Relaxed structures: InGa3O6

In InGa3O6, every Ga atom was replaced by Al or Sc. Each began in the structure of InGa3O6, and the atoms and the lattice relaxed within its symmetry.

InGa3O6 (R-3), relaxed in PBE:
{"group": "R-3", "cell": {"a": 5.187, "c": 27.866}, "sites": [["Ga", "6c", 0, 0, 0.1779], ["Ga", "6c", 0, 0, 0.3244], ["Ga", "6c", 0, 0, 0.4301], ["In", "6c", 0, 0, 0.0701], ["O", "18f", 0.0015, 0.3122, 0.1268], ["O", "18f", 0.027, 0.7222, 0.3745]]}

InAl3O6 (R-3), held on the lattice of InGa3O6, relaxed in PBE:
{"group": "R-3", "cell": {"a": 5.187, "c": 27.866}, "sites": [["Al", "6c", 0, 0, 0.1762], ["Al", "6c", 0, 0, 0.3265], ["Al", "6c", 0, 0, 0.4301], ["In", "6c", 0, 0, 0.0696], ["O", "18f", 0.0025, 0.3197, 0.1276], ["O", "18f", 0.0273, 0.6316, 0.0403]]}
